Al6As5Sb (P-4m2)

The starting structure is that of AlAs (F-43m), with 1/6 of the As replaced by Sb in one ordered arrangement.

Our DFT code relaxed the cell in r2SCAN, with our DFT code's soft PAW datasets, plane waves to 500 eV, Gaussian smearing of 0.02 eV. That geometry also served for G0W0@HSE06 (VASP).

Computing times, on virtual CPUs of a shared AMD EPYC server
Method | k-points | One run
r2SCAN (our DFT code) | 7×7×2 | 65 s on 1 CPU
r2SCAN+D3(BJ)-ATM (our DFT code) | 7×7×2 | 39 s on 1 CPU
TASK (GPAW) | 7×7×2 | not given
B3PW91 (VASP) | 4×4×1 | not given
HSE06 (our DFT code) | 4×4×1 | 62 s on 1 CPU
G0W0@HSE06 (VASP) | 3×3×1 | not given
evGW0@PBEsol (VASP) | 3×3×1 | not given
One run is the wall time to compute the 12-atom cell from scratch, at fixed geometry with those k-points, plus any analysis of its bands, orbitals and charges, which differs between methods. Semilocal runs correct the energies, forces and stresses of HSE06 (our DFT code) for a coarse k-mesh, and a single run's time leaves them out.

The G0W0@HSE06 k-mesh misses a band edge, which was reached by a step of 0.57 eV along the r2SCAN bands. Spin-orbit coupling is left out of the properties listed below, though the crystal holds Sb. For the thermal conductivity, force constants were fitted to randomly displaced supercells, with k-meshes of their own, for the phonons' Boltzmann equation with three-phonon, four-phonon and isotope scattering. The crystal is perfect, ordered and at its 0 K volume, and conduction and scattering by electrons are left out. With r2SCAN or PBEsol, half of about 90 measured crystals came within a fifth and nine in ten within a factor of 2, not counting the softest and most anharmonic, for which no value is given. A random alloy can conduct several times less than an ordered one, and tens of times less if its masses differ widely. A learned potential lacks long-range dipole forces, and is typically 10 to 25% from DFT.

data_Al6As5Sb
_symmetry_space_group_name_H-M 'P-4m2'
_symmetry_Int_Tables_number 115
_cell_length_a 4.075
_cell_length_b 4.075
_cell_length_c 17.271
_cell_angle_alpha 90
_cell_angle_beta 90
_cell_angle_gamma 90
loop_
_atom_site_label
_atom_site_fract_x
_atom_site_fract_y
_atom_site_fract_z
Al1 0 0.5 0.419
Al2 0.5 0 0.2571
Al3 0 0.5 0.0947
As1 0.5 0.5 0.338
As2 0 0 0.176
As3 0 0 0.5
Sb1 0.5 0.5 0

Property | r2SCAN | G0W0@HSE06
Band gap (eV) | 1.44 | 1.92
Formation energy (eV/atom) | −0.554 | n/a
Volume per atom (Å³) | 23.90 | n/a
Mean lattice thermal conductivity at 300 K (W/(m K)) | 48.4 | n/a

In r2SCAN the gap is direct; the valence edge is mainly Sb p and As p; the conduction edge is mainly Al p and As s. The self-consistent evGW0@PBEsol in the program VASP gives a band gap of 1.68 eV. PBEsol in our DFT code disagrees on the formation energy, giving −0.369 eV/atom. The machine-learned potential PET-OMat-S disagrees on the formation energy, giving −0.409 eV/atom.

At 0 K, r2SCAN finds no imaginary vibration at the zone centre.